Computed properties of Ca2SnPbO6 (Fm-3m)

This crystal was modelled from Sr2TiPbO6 (Fm-3m; itself made from Sr2ZrSnO6 by substitution) by replacing Ti by Sn, then replacing Sr by Ca.

VASP relaxed the cell in r2SCAN, with PBE PAW potentials (O, Ca_sv, Sn_d, Pb_d), a 520 eV cutoff, Gaussian smearing of 0.02 eV. A copy was also relaxed with PBE (Quantum ESPRESSO) and the machine-learned potential MACE-MPA-0+D3(BJ).

Computing times, on virtual CPUs of a shared server
Method | k-points | One run
r2SCAN (VASP) | 5×5×5 | not given
r2SCAN (GPAW) | 5×5×5 | 8.8 min on 2 CPUs
PBE (Quantum ESPRESSO) | 5×5×5 | not given
r2SCAN+rVV10 (VASP) | 5×5×5 | not given
MACE-MPA-0+D3(BJ) | n/a | under 1 s on 1 CPU
One run is the wall time to compute the 10-atom cell from scratch, at fixed geometry with those k-points, plus any analysis of its bands, orbitals and charges, which differs between methods.

A machine-learned potential finds that this structure, once disturbed, distorts and gains at least 235 meV per atom. Spin-orbit coupling is left out of the properties listed below, though the crystal holds Pb.

The crystal is cubic, Fm-3m (No. 225), with a = 8.218 Å. Its sites are O 24e (0, 0, 0.255); Sn 4b (0, 0, 1/2); Ca 8c (1/4, 1/4, 1/4); Pb 4a (0, 0, 0). Sn has 6 O at 2.01 Å; Pb has 6 O at 2.10 Å.

Property | Method and value
Band gap (eV) | r2SCAN gives 0.84, PBE gives 0.00
Formation energy (eV/atom) | r2SCAN gives −2.009, PBE gives −1.730, MACE-MPA-0+D3(BJ) gives −2.017
Volume per atom (Å³) | r2SCAN gives 13.88, PBE gives 14.32, MACE-MPA-0+D3(BJ) gives 14.15
Harmonic-mean electron mass (m_e) | r2SCAN gives 0.163

In r2SCAN the gap is direct; the valence edge is mainly O p; the conduction edge is mainly Pb s, Sn s and O s. In GPAW, r2SCAN gives a band gap of 1.05 eV.

At 0 K, MACE-MPA-0+D3(BJ) finds it unstable, with imaginary vibration at the zone centre (down to 253i cm⁻¹).